Relaxed structures: PbCdSe2

In PbCdSe2, every Se atom was replaced by S or Te. Each began in the structure of PbCdSe2, and the atoms and the lattice relaxed within its symmetry.

PbCdSe2 (Pmn21), unstable to distortion according to a learned potential, relaxed in rev-vdW-DF2 (VASP):
{"group": "Pmn2_1", "cell": {"a": 4.163, "b": 4.359, "c": 12.099}, "sites": [["Cd", "2a", 0, 0.9087, 0.8519], ["Pb", "2a", 0, 0.4912, 0.1318], ["Se", "2a", 0, 0.0254, 0.6377], ["Se", "2a", 0, 0.4964, 0.3785]]}

PbCdS2 (Amm2), unstable to distortion according to a learned potential, relaxed in rev-vdW-DF2 (VASP):
{"group": "Amm2", "cell": {"a": 4.115, "b": 3.943, "c": 11.775}, "sites": [["Cd", "2a", 0, 0, 0.1421], ["Pb", "2b", 0.5, 0, 0.8743], ["S", "2a", 0, 0, 0.3572], ["S", "2b", 0.5, 0, 0.6264]]}

PbCdTe2 (Pmn21), unstable to distortion according to a learned potential, relaxed in rev-vdW-DF2 (VASP):
{"group": "Pmn2_1", "cell": {"a": 4.501, "b": 4.674, "c": 12.946}, "sites": [["Cd", "2a", 0, 0.8477, 0.8408], ["Pb", "2a", 0, 0.5074, 0.1423], ["Te", "2a", 0, 0.0279, 0.6339], ["Te", "2a", 0, 0.5115, 0.3831]]}

PbCdS2 (Pmn21), held on the lattice of PbCdSe2, relaxed in rev-vdW-DF2 (VASP):
{"group": "Pmn2_1", "cell": {"a": 4.163, "b": 4.358, "c": 12.099}, "sites": [["Cd", "2a", 0, 0.8692, 0.8436], ["Pb", "2a", 0, 0.5035, 0.1369], ["S", "2a", 0, 0.061, 0.6479], ["S", "2a", 0, 0.4609, 0.3716]]}
